Relaxed structures: GaAl3N4

In GaAl3N4, a fraction x of the Ga atoms was replaced by Sc. Every composition used one cell of 16 atoms with 2 of these sites, and the atoms and the lattice relaxed.

ScGaAl6N8 (P1), relaxed in LDA (SIESTA):
16
Lattice="5.9294 -0.0079 0.0249 2.6109 2.3397 -4.7832 1.6606 3.7136 4.8112" pbc="T T T"
N 3.972 2.709 -3.456
N 6.97 3.465 -3.156
Ga 7.224 1.98 -1.972
Al 4.24 2.784 -1.567
N 5.57 1.53 -1.05
N 4.693 4.531 -1.019
N 2.643 2.348 -0.629
N 7.802 5.394 -0.566
Al 2.981 0.801 0.421
Al 8.069 3.848 0.446
Al 5.968 1.613 0.802
Al 5.104 4.672 0.819
N 6.425 3.389 1.363
N 3.473 4.273 1.652
Sc 3.822 2.667 2.796
Al 6.752 3.479 3.255
